Relaxed structures: GeSiC2

One point defect at a time was put into GeSiC2: Si-on-C antisite (site 2 of 2); Ge vacancy; Cu interstitial. The perfect cell has 28 atoms. Its lattice was held, and the atoms relaxed.

A neutral Si-on-C antisite (site 2 of 2) in GeSiC2 (R3m), 28-atom cell, relaxed in PBE (VASP):
{"group": "R3", "cell": {"a": 8.394, "c": 16.259}, "sites": [["C", "3a", 0, 0, 0.8195], ["C", "9b", 0.0394, 0.2288, 0.603], ["C", "9b", 0.0473, 0.2367, 0.5059], ["C", "9b", 0.143, 0.706, 0.933], ["C", "9b", 0.1435, 0.7143, 0.8356], ["Ge", "3a", 0, 0, 0.4575], ["Ge", "9b", 0.0485, 0.2422, 0.125], ["Ge", "9b", 0.1384, 0.7164, 0.4546], ["Si", "3a", 0, 0, 0.3066], ["Si", "3a", 0, 0, 0.9332], ["Si", "9b", 0.0564, 0.2732, 0.9796], ["Si", "9b", 0.1376, 0.7088, 0.3076]]}

A neutral Ge vacancy in GeSiC2 (R3m), 28-atom cell, spin-polarized, relaxed in PBE (VASP):
{"group": "R3", "cell": {"a": 8.394, "c": 16.259}, "sites": [["C", "3a", 0, 0, 0.2645], ["C", "3a", 0, 0, 0.3605], ["C", "9b", 0.0476, 0.2365, 0.028], ["C", "9b", 0.0524, 0.2604, 0.9376], ["C", "9b", 0.1438, 0.7147, 0.265], ["C", "9b", 0.1443, 0.7156, 0.3611], ["Ge", "9b", 0.0518, 0.2416, 0.5517], ["Ge", "9b", 0.1395, 0.7156, 0.8843], ["Si", "3a", 0, 0, 0.7414], ["Si", "9b", 0.0506, 0.2391, 0.4027], ["Si", "9b", 0.1418, 0.7152, 0.7355]]}

A neutral Cu interstitial in GeSiC2 (R3m), 28-atom cell, relaxed in PBE (VASP):
{"group": "R3", "cell": {"a": 8.394, "c": 16.259}, "sites": [["C", "3a", 0, 0, 0.414], ["C", "3a", 0, 0, 0.5095], ["C", "9b", 0.0428, 0.2357, 0.0737], ["C", "9b", 0.0474, 0.2408, 0.1699], ["C", "9b", 0.1453, 0.7117, 0.408], ["C", "9b", 0.1471, 0.7168, 0.5052], ["Cu", "3a", 0, 0, 0.2899], ["Ge", "3a", 0, 0, 0.0268], ["Ge", "9b", 0.045, 0.2368, 0.6928], ["Ge", "9b", 0.1309, 0.7169, 0.0315], ["Si", "3a", 0, 0, 0.8796], ["Si", "9b", 0.0475, 0.2388, 0.5457], ["Si", "9b", 0.1383, 0.7151, 0.8759]]}
